Relaxed structures: WTi2VO8

In WTi2VO8, every Ti atom was replaced by Nb or Hf. Each began in the structure of WTi2VO8, and the atoms and the lattice relaxed within its symmetry.

WHf2VO8 (Pm), held on the lattice of WTi2VO8, spin-polarized, relaxed in PBEsol:
{"group": "Pm", "cell": {"a": 4.652, "b": 2.888, "c": 9.319, "beta": 90.68}, "sites": [["Hf", "1a", 0.4964, 0, 0.763], ["Hf", "1b", 0.9944, 0.5, 0.5015], ["O", "1a", 0.2313, 0, 0.0871], ["O", "1a", 0.239, 0, 0.5819], ["O", "1a", 0.7587, 0, 0.4019], ["O", "1a", 0.7796, 0, 0.926], ["O", "1b", 0.2521, 0.5, 0.8429], ["O", "1b", 0.2805, 0.5, 0.3338], ["O", "1b", 0.7292, 0.5, 0.6677], ["O", "1b", 0.7459, 0.5, 0.1595], ["V", "1b", 0.9954, 0.5, 0.9995], ["W", "1a", 0.4975, 0, 0.2352]]}
